Crystal record: Pb2SnSe2Te (I4mm)

The starting structure is that of PbSe (Fm-3m), with 1/3 of the Se replaced by Te and 1/3 of the Pb replaced by Sn in one ordered arrangement.

The geometry is from PBEsol (VASP, 450 eV cutoff) under symmetry constraints. Single-point runs followed with the hybrid PBE0@PBE (GPAW). Values from the machine-learned potential PET-MAD-S 1.6 follow a separate relaxation.

Computing times, on virtual CPUs of a shared server
Method | k-points | One run
PBEsol (VASP) | 6×6×6 | not given
GLLB-SC (GPAW) | 6×6×6 | 3.9 min on 2 CPUs
PBE0@PBE (GPAW) | 4×4×4 | 12 min on 4 CPUs
PET-MAD-S 1.6 | n/a | under 1 s on 1 CPU
One run is the wall time to compute the 6-atom cell from scratch, at fixed geometry with those k-points, plus any analysis of its bands, orbitals and charges, which differs between methods.

A machine-learned potential finds that this structure, once disturbed, distorts and gains at least 9 meV per atom. Spin-orbit coupling is left out of the properties listed below, though the crystal holds Pb and Te.

Band gap (eV): PBEsol gives 0.22, PBE0@PBE gives 0.58
Formation energy (eV/atom): PBEsol gives −0.421, PET-MAD-S 1.6 gives −0.513
Volume per atom (Å³): PBEsol gives 29.54, PET-MAD-S 1.6 gives 31.44
Highest TO phonon at Γ (cm⁻¹): PBEsol gives 124, PET-MAD-S 1.6 gives 132

The PBEsol gap is so narrow that the bands may be crossed or inverted.

The polar vibrations of monochalcogenides of Ge, Sn or Pb are sensitive to the pseudopotential, the basis and, with a narrow gap or none, the k-mesh. Under one functional, two programs can differ on them by tens of cm⁻¹, and even on whether the cell is stable, so a difference between methods needn't come from the functional. At 0 K, PBEsol finds it unstable, with imaginary vibration at the zone centre (down to 47i cm⁻¹).

data_Pb2SnSe2Te
_symmetry_space_group_name_H-M 'I4mm'
_symmetry_Int_Tables_number 107
_cell_length_a 4.374
_cell_length_b 4.374
_cell_length_c 18.524
_cell_angle_alpha 90
_cell_angle_beta 90
_cell_angle_gamma 90
loop_
_atom_site_label
_atom_site_fract_x
_atom_site_fract_y
_atom_site_fract_z
Se1 0 0 0.1674
Se2 0 0 0.833
Sn1 0 0 0.6712
Te1 0 0 0.5053
Pb1 0 0 0.9963
Pb2 0 0 0.3268

Sn has 5 Se at 3.00 to 3.09 and 1 Te at 3.07 Å.